Relaxed structures: RuCo4Ni

Films of RuCo4Ni with (010) faces were cut to different thicknesses. Each has the bulk's composition, and bare surfaces. Indices refer to the conventional cell of the ordered crystal (Amm2). The in-plane lattice was held at the bulk's, and all atoms relaxed.

The (010) surface of RuCo4Ni (Amm2), 3.8 Å film, spin-polarized, relaxed in PBEsol:
18
Lattice="13.0047 0 0 0 4.01 0 0 0 15.5063" pbc="T T F"
Ru 5.008 2.005 6.538
Co 3.68 0 6.627
Co 8.009 0 6.625
Co 12.383 0 6.59
Co 0.679 2.005 6.604
Ni 9.28 2.005 6.58
Co 1.467 0 7.753
Co 5.878 0 7.753
Co 10.148 0 7.753
Ni 2.787 2.005 7.753
Co 7.208 2.005 7.753
Ru 11.475 2.005 7.753
Co 3.68 0 8.879
Co 8.009 0 8.881
Co 12.383 0 8.916
Co 0.679 2.005 8.902
Ni 9.28 2.005 8.927
Ru 5.008 2.005 8.968

The (010) surface of RuCo4Ni (Amm2), 3.8 Å film, spin-polarized, relaxed in r2SCAN (doubtful):
18
Lattice="13.1277 0 0 0 4.0913 0 0 0 15.5063" pbc="T T F"
Ru 5.194 2.046 6.429
Co 7.93 0 6.529
Co 3.66 0 6.6
Co 12.468 0 6.588
Co 0.784 2.046 6.61
Ni 9.39 2.046 6.575
Co 1.442 0 7.753
Co 5.82 0 7.753
Co 10.089 0 7.753
Ni 2.967 2.046 7.753
Co 7.356 2.046 7.753
Ru 11.623 2.046 7.753
Co 3.66 0 8.906
Co 12.468 0 8.918
Co 0.784 2.046 8.896
Ni 9.39 2.046 8.931
Co 7.93 0 8.977
Ru 5.194 2.046 9.077

The (010) surface of RuCo4Ni (Amm2), 5.0 Å film, spin-polarized, relaxed in PBEsol:
24
Lattice="13.0047 0 0 0 4.01 0 0 0 16.7594" pbc="T T F"
Co 12.387 0 6.584
Co 0.682 2.005 6.607
Ru 5.056 2.005 6.576
Ni 9.266 2.005 6.619
Co 3.709 0 6.687
Co 7.945 0 6.688
Co 1.48 0 7.656
Co 10.1 0 7.7
Ni 2.832 2.005 7.692
Ru 11.479 2.005 7.686
Co 5.861 0 7.779
Co 7.23 2.005 7.781
Co 12.364 0 8.981
Co 0.728 2.005 8.978
Co 3.598 0 9.059
Co 7.982 0 9.103
Ru 4.977 2.005 9.074
Ni 9.334 2.005 9.068
Co 1.442 0 10.071
Co 10.211 0 10.072
Ni 2.764 2.005 10.14
Co 5.885 0 10.175
Co 7.185 2.005 10.153
Ru 11.559 2.005 10.183

The (010) surface of RuCo4Ni (Amm2), 5.0 Å film, spin-polarized, relaxed in r2SCAN (doubtful):
24
Lattice="13.1277 0 0 0 4.0913 0 0 0 16.7594" pbc="T T F"
Co 12.503 0 6.547
Ru 5.206 2.046 6.464
Co 0.728 2.046 6.598
Ni 9.297 2.046 6.617
Co 3.717 0 6.744
Co 7.996 0 6.662
Ru 11.597 2.046 7.636
Co 1.468 0 7.659
Co 10.158 0 7.652
Ni 2.922 2.046 7.67
Co 5.861 0 7.765
Co 7.313 2.046 7.798
Co 12.425 0 8.994
Co 0.749 2.046 8.962
Co 3.594 0 9.107
Co 8.032 0 9.101
Ru 5.033 2.046 9.123
Ni 9.486 2.046 9.09
Co 10.281 0 10.015
Co 1.432 0 10.098
Ni 2.733 2.046 10.143
Co 5.939 0 10.212
Co 7.292 2.046 10.162
Ru 11.77 2.046 10.295

The (010) surface of RuCo4Ni (Amm2), 6.3 Å film, spin-polarized, relaxed in PBEsol:
30
Lattice="13.0047 0 0 0 4.01 0 0 0 18.0125" pbc="T T F"
Ru 5.039 2.005 6.475
Co 3.658 0 6.64
Co 12.367 0 6.593
Co 0.707 2.005 6.625
Ni 9.304 2.005 6.625
Co 7.966 0 6.666
Co 1.466 0 7.709
Co 5.821 0 7.734
Ni 2.841 2.005 7.717
Co 7.207 2.005 7.739
Ru 11.515 2.005 7.722
Co 10.132 0 7.761
Co 3.564 0 9.006
Co 7.937 0 9.006
Co 12.36 0 9.006
Co 0.784 2.005 9.006
Ru 5.051 2.005 9.006
Ni 9.325 2.005 9.006
Co 1.466 0 10.303
Co 5.821 0 10.279
Co 10.132 0 10.251
Ni 2.841 2.005 10.296
Co 7.207 2.005 10.274
Ru 11.515 2.005 10.29
Co 7.966 0 11.346
Co 3.658 0 11.372
Co 12.367 0 11.419
Co 0.707 2.005 11.388
Ni 9.304 2.005 11.388
Ru 5.039 2.005 11.537

The (010) surface of RuCo4Ni (Amm2), 6.3 Å film, spin-polarized, relaxed in r2SCAN (doubtful):
30
Lattice="13.1277 0 0 0 4.0913 0 0 0 18.0125" pbc="T T F"
Ru 5.178 2.046 6.425
Co 8.053 0 6.626
Co 12.482 0 6.575
Co 0.737 2.046 6.64
Ni 9.372 2.046 6.629
Co 3.68 0 6.67
Co 1.454 0 7.707
Co 5.846 0 7.694
Ni 2.905 2.046 7.704
Co 7.313 2.046 7.712
Ru 11.622 2.046 7.671
Co 10.173 0 7.755
Co 3.573 0 9.006
Co 7.975 0 9.006
Co 12.475 0 9.006
Co 0.785 2.046 9.006
Ru 5.066 2.046 9.006
Ni 9.411 2.046 9.006
Co 1.454 0 10.306
Co 5.846 0 10.318
Co 10.173 0 10.257
Ni 2.905 2.046 10.308
Co 7.313 2.046 10.3
Ru 11.622 2.046 10.341
Co 3.68 0 11.343
Co 8.053 0 11.386
Co 12.482 0 11.438
Co 0.737 2.046 11.373
Ni 9.372 2.046 11.383
Ru 5.178 2.046 11.587

The (010) surface of RuCo4Ni (Amm2), 7.5 Å film, spin-polarized, relaxed in PBEsol:
36
Lattice="13.0047 0 0 0 4.01 0 0 0 19.2656" pbc="T T F"
Ru 5.042 2.005 6.514
Co 12.401 0 6.57
Co 0.755 2.005 6.603
Ni 9.268 2.005 6.6
Co 3.647 0 6.69
Co 7.943 0 6.673
Co 1.458 0 7.715
Co 10.107 0 7.697
Ru 11.515 2.005 7.655
Co 5.819 0 7.759
Ni 2.851 2.005 7.782
Co 7.212 2.005 7.77
Co 7.94 0 9.036
Co 12.325 0 8.988
Co 0.751 2.005 8.983
Ru 5.068 2.005 9.028
Ni 9.35 2.005 8.994
Co 3.589 0 9.066
Co 1.438 0 10.229
Co 10.092 0 10.2
Ru 11.571 2.005 10.238
Co 5.822 0 10.278
Ni 2.848 2.005 10.272
Co 7.253 2.005 10.283
Co 12.322 0 11.507
Co 0.71 2.005 11.495
Ni 9.354 2.005 11.483
Co 3.605 0 11.569
Co 7.96 0 11.551
Ru 5.012 2.005 11.611
Co 1.44 0 12.592
Co 10.149 0 12.576
Co 5.899 0 12.696
Ni 2.766 2.005 12.666
Co 7.257 2.005 12.662
Ru 11.544 2.005 12.752

The (010) surface of RuCo4Ni (Amm2), 7.5 Å film, spin-polarized, relaxed in r2SCAN (doubtful):
36
Lattice="13.1277 0 0 0 4.0913 0 0 0 19.2656" pbc="T T F"
Ru 5.165 2.046 6.407
Co 8.066 0 6.626
Co 12.507 0 6.558
Co 0.76 2.046 6.618
Ni 9.374 2.046 6.605
Co 3.686 0 6.757
Ru 11.634 2.046 7.632
Co 1.433 0 7.706
Co 5.877 0 7.663
Co 10.198 0 7.714
Co 7.323 2.046 7.691
Ni 2.885 2.046 7.765
Co 7.978 0 9.011
Co 12.449 0 8.998
Co 0.765 2.046 8.989
Ru 5.074 2.046 8.981
Ni 9.413 2.046 9.002
Co 3.563 0 9.1
Co 10.127 0 10.165
Co 1.414 0 10.255
Co 5.885 0 10.268
Ni 2.85 2.046 10.264
Co 7.328 2.046 10.276
Ru 11.638 2.046 10.285
Ni 9.449 2.046 11.501
Co 3.634 0 11.552
Co 7.997 0 11.56
Co 12.441 0 11.603
Co 0.759 2.046 11.574
Ru 5.07 2.046 11.634
Co 10.25 0 12.509
Co 1.502 0 12.639
Co 7.324 2.046 12.647
Co 5.943 0 12.708
Ni 2.81 2.046 12.661
Ru 11.729 2.046 12.859
